Relaxed structures: MgPtZn

In MgPtZn, a fraction x of the Mg atoms was replaced by In. Every composition used one cell of 12 atoms with 4 of these sites, and the atoms and the lattice relaxed.

MgInPt2Zn2 (Imm2), relaxed in PBEsol (VASP):
{"group": "Imm2", "cell": {"a": 4.974, "b": 5.459, "c": 7.165}, "sites": [["In", "2b", 0, 0.5, 0.6312], ["Mg", "2a", 0, 0, 0.3676], ["Pt", "4d", 0, 0.2508, 0.0001], ["Zn", "4c", 0.249, 0.5, 0.2505]]}

InPtZn (Imma), relaxed in PBEsol (VASP):
{"group": "Imma", "cell": {"a": 5.083, "b": 5.465, "c": 7.248}, "sites": [["In", "4e", 0, 0.25, 0.3714], ["Pt", "4a", 0, 0, 0], ["Zn", "4d", 0.25, 0.25, 0.75]]}
